Relaxed structures: ErNiSb

In ErNiSb, one Sb atom in 8 was replaced by Si, Sn or Pb. All runs used one cell of 24 atoms, in which the atoms and the lattice relaxed.

Si substituting for Sb in ErNiSb (F-43m), 1 in 8, spin-polarized, relaxed in PBEsol:
{"group": "F-43m", "cell": {"a": 12.434}, "sites": [["Er", "4a", 0, 0, 0], ["Er", "4b", 0, 0, 0.5], ["Er", "24g", 0.0043, 0.25, 0.75], ["Ni", "16e", 0.1253, 0.1253, 0.1253], ["Ni", "16e", 0.1285, 0.1285, 0.6285], ["Sb", "4c", 0.25, 0.25, 0.25], ["Sb", "24f", 0, 0, 0.2497], ["Si", "4d", 0.25, 0.25, 0.75]]}

Si substituting for Sb in ErNiSb (F-43m), 1 in 8, spin-polarized, relaxed in r2SCAN:
{"group": "F-43m", "cell": {"a": 12.49}, "sites": [["Er", "4a", 0, 0, 0], ["Er", "4b", 0, 0, 0.5], ["Er", "24g", 0.0054, 0.25, 0.75], ["Ni", "16e", 0.1249, 0.1249, 0.1249], ["Ni", "16e", 0.128, 0.128, 0.628], ["Sb", "4c", 0.25, 0.25, 0.25], ["Sb", "24f", 0, 0, 0.2498], ["Si", "4d", 0.25, 0.25, 0.75]]}
